Trigonal TiGa3O6 from first principles

This crystal was modelled from Ga2O3 (R-3c) by replacing 25% of the Ga by Ti in an ordered pattern.

Structure relaxed by r2SCAN in the program VASP. Also run on that structure: rVV10 (VASP). Relaxed separately: PBEsol (Quantum ESPRESSO) and the machine-learned potential MACE-MPA-0.

Computing times, on virtual CPUs of a shared Intel Xeon server
Method | k-points | One run
r2SCAN (VASP) | 8×8×8 | not given
PBEsol (Quantum ESPRESSO) | 8×8×8 | 3.3 min on 16 CPUs
rVV10 (VASP) | 8×8×8 | not given
rMS-RPBEl (VASP) | 8×8×8 | not given
HSE06 (VASP) | 5×5×5 | not given
MACE-MPA-0 | n/a | under 1 s on 1 CPU
PBEsol+DMFT (w2dynamics) | 8×8×8 | not given
One run is the wall time to compute the 10-atom cell from scratch, at fixed geometry with those k-points, plus any analysis of its bands, orbitals and charges, which differs between methods. DMFT's k-points and times are for primitive cells, which can have fewer atoms, and one run covers its bands and all the iterations of its loop.

r2SCAN tends to overstate a metal's moments. The density of states is a broadened average over interpolated bands, and can be 20% or more from the value at the Fermi level itself. The spins were started parallel, and another order may lie lower. A review of the runs doubts the band gap from HSE06 (VASP), as the run may have ended in a false, metastable or unconverged electronic or spin state.

The crystal is trigonal (R3). Its primitive cell in extended XYZ format, in Å:
10
Lattice="2.5237 1.4571 4.5385 -2.5237 1.4571 4.5385 0 -2.9141 4.5385" pbc="T T T"
O -0.974 -1.452 5.681
O 1.009 1.494 7.924
O 1.744 -0.118 5.681
O -1.799 0.127 7.924
O -0.77 1.57 5.681
O 0.789 -1.621 7.924
Ti 0 0 8.789
Ga 0 0 4.839
Ga 0 0 11.647
Ga 0 0 1.987

Formation energy (eV/atom): r2SCAN gives −2.308, PBEsol gives −2.125, MACE-MPA-0 gives −2.224
Spin moment per atom (μB): r2SCAN gives 0.10, PBEsol gives 0.09, rVV10 gives 0.10
Volume per atom (Å³): r2SCAN gives 10.01, PBEsol gives 9.97, MACE-MPA-0 gives 10.28
Bulk modulus (GPa): MACE-MPA-0 gives 172
Density of states within 0.4 eV of E_F (states/eV per atom): r2SCAN gives 0.27, PBEsol gives 0.35, rVV10 gives 0.35

It has no band gap in r2SCAN, and the states at the Fermi level are mainly Ti d. Dynamical mean-field theory (PBEsol+DMFT in w2dynamics; U = 4.6 eV and J = 0.57 eV on Ti d; a static U of 8 eV on O p) describes the paramagnet at 600 K. Such results depend on U and J, and a gap is typically 0.6 eV off. The paramagnet is an insulator, whose states are 88% Ti d just below the gap and 86% just above. It has a gap of about 1.0 eV and unscreened d moments of up to 1.0 μB.

At 0 K, MACE-MPA-0 finds no imaginary vibration in a supercell of 80 atoms. Its r2SCAN energy of mixing from Ga2O3 and Ti2O3 in the R-3c structure is +65 meV/atom.